Relaxed structures: Pb3GeSi3C5

One point defect at a time was put into Pb3GeSi3C5: Si vacancy (site 3 of 3); Pb vacancy (site 1 of 3); Ge-on-Pb antisite (site 2 of 3). The perfect cell has 36 atoms. Its lattice was held, and the atoms relaxed.

Pb3GeSi3C5 (P3m1), relaxed in PBE (GPAW):
{"group": "P3m1", "cell": {"a": 3.56, "c": 17.804}, "sites": [["C", "1b", "1/3", "2/3", 0.2182], ["C", "1b", "1/3", "2/3", 0.5723], ["C", "1b", "1/3", "2/3", 0.8491], ["C", "1c", "2/3", "1/3", 0.3949], ["C", "1c", "2/3", "1/3", 0.71], ["Ge", "1c", "2/3", "1/3", 0.0158], ["Pb", "1b", "1/3", "2/3", 0.3466], ["Pb", "1c", "2/3", "1/3", 0.169], ["Pb", "1c", "2/3", "1/3", 0.5229], ["Si", "1b", "1/3", "2/3", 0.6774], ["Si", "1b", "1/3", "2/3", 0.9571], ["Si", "1c", "2/3", "1/3", 0.8167]]}

A neutral Si vacancy (site 3 of 3) in Pb3GeSi3C5 (P3m1), 36-atom cell, spin-polarized, relaxed in PBE (GPAW):
{"group": "P31m", "cell": {"a": 6.167, "c": 17.804}, "sites": [["C", "1a", 0, 0, 0.184], ["C", "1a", 0, 0, 0.4175], ["C", "1a", 0, 0, 0.7794], ["C", "2b", "1/3", "2/3", 0.1493], ["C", "2b", "1/3", "2/3", 0.428], ["C", "2b", "1/3", "2/3", 0.7811], ["C", "3c", 0, 0.6393, 0.2908], ["C", "3c", 0, 0.6681, 0.6027], ["Ge", "3c", 0, 0.733, 0.9875], ["Pb", "1a", 0, 0, 0.6527], ["Pb", "2b", "1/3", "2/3", 0.6518], ["Pb", "3c", 0, 0.6686, 0.8317], ["Pb", "3c", 0, 0.6725, 0.4734], ["Si", "1a", 0, 0, 0.3057], ["Si", "2b", "1/3", "2/3", 0.0437], ["Si", "2b", "1/3", "2/3", 0.3223], ["Si", "3c", 0, 0.6644, 0.1855]]}

A neutral Pb vacancy (site 1 of 3) in Pb3GeSi3C5 (P3m1), 36-atom cell, spin-polarized, relaxed in PBE (GPAW):
{"group": "P31m", "cell": {"a": 6.167, "c": 17.804}, "sites": [["C", "1a", 0, 0, 0.2924], ["C", "1a", 0, 0, 0.5963], ["C", "2b", "1/3", "2/3", 0.2906], ["C", "2b", "1/3", "2/3", 0.6075], ["C", "3c", 0, 0.3331, 0.1518], ["C", "3c", 0, 0.3341, 0.781], ["C", "3c", 0, 0.3519, 0.4277], ["Ge", "1a", 0, 0, 0.9816], ["Ge", "2b", "1/3", "2/3", 0.9822], ["Pb", "1a", 0, 0, 0.8272], ["Pb", "2b", "1/3", "2/3", 0.4805], ["Pb", "2b", "1/3", "2/3", 0.8279], ["Pb", "3c", 0, 0.3219, 0.6498], ["Si", "1a", 0, 0, 0.186], ["Si", "2b", "1/3", "2/3", 0.1853], ["Si", "3c", 0, 0.3326, 0.0453], ["Si", "3c", 0, 0.3335, 0.325]]}

A neutral Ge-on-Pb antisite (site 2 of 3) in Pb3GeSi3C5 (P3m1), 36-atom cell, relaxed in PBE (GPAW):
{"group": "P31m", "cell": {"a": 6.167, "c": 17.804}, "sites": [["C", "1a", 0, 0, 0.1517], ["C", "1a", 0, 0, 0.4278], ["C", "1a", 0, 0, 0.7664], ["C", "2b", "1/3", "2/3", 0.1499], ["C", "2b", "1/3", "2/3", 0.4308], ["C", "2b", "1/3", "2/3", 0.7817], ["C", "3c", 0, 0.6653, 0.2909], ["C", "3c", 0, 0.6968, 0.6104], ["Ge", "1a", 0, 0, 0.6507], ["Ge", "3c", 0, 0.6696, 0.9823], ["Pb", "2b", "1/3", "2/3", 0.6539], ["Pb", "3c", 0, 0.6712, 0.4802], ["Pb", "3c", 0, 0.6745, 0.8268], ["Si", "1a", 0, 0, 0.0434], ["Si", "1a", 0, 0, 0.323], ["Si", "2b", "1/3", "2/3", 0.0411], ["Si", "2b", "1/3", "2/3", 0.3247], ["Si", "3c", 0, 0.6658, 0.1835]]}
